LiHg3Ga3Bi (P4mm)

LiHg3Ga3Bi was modelled from LiTl3Ga3Bi (P4mm; itself made from Ga3Bi by substitution) by replacing Tl by Hg.

PBEsol: plane-wave DFT (VASP), gave the structure

Computing times, on virtual CPUs of a shared server
Method | k-points | One run
PBEsol (VASP) | 8×8×5 | 3 min on 2 CPUs
r2SCAN+rVV10 (VASP) | 8×8×5 | 4.2 min on 8 CPUs
One run is the wall time to compute the 8-atom cell from scratch, at fixed geometry with those k-points, plus any analysis of its bands, orbitals and charges, which differs between methods.

The cell's proportions changed by 46% as it relaxed. The density of states is a broadened average over interpolated bands, and can be 20% or more from the value at the Fermi level itself.

data_LiHg3Ga3Bi
_symmetry_space_group_name_H-M 'P4mm'
_symmetry_Int_Tables_number 99
_cell_length_a 4.169
_cell_length_b 4.169
_cell_length_c 9.845
_cell_angle_alpha 90
_cell_angle_beta 90
_cell_angle_gamma 90
loop_
_atom_site_label
_atom_site_fract_x
_atom_site_fract_y
_atom_site_fract_z
Li1 0 0 0.0064
Ga1 0.5 0.5 0.9724
Ga2 0 0.5 0.7911
Hg1 0 0.5 0.2106
Hg2 0.5 0.5 0.4472
Bi1 0 0 0.5706

Formation energy (eV/atom): PBEsol gives −0.062
Volume per atom (Å³): PBEsol gives 21.39
Density of states at E_F (states/eV per atom): PBEsol gives 0.37

It has no band gap in PBEsol. The machine-learned potential PET-MAD-S 1.6 has no result, as it relaxes the parent to another structure.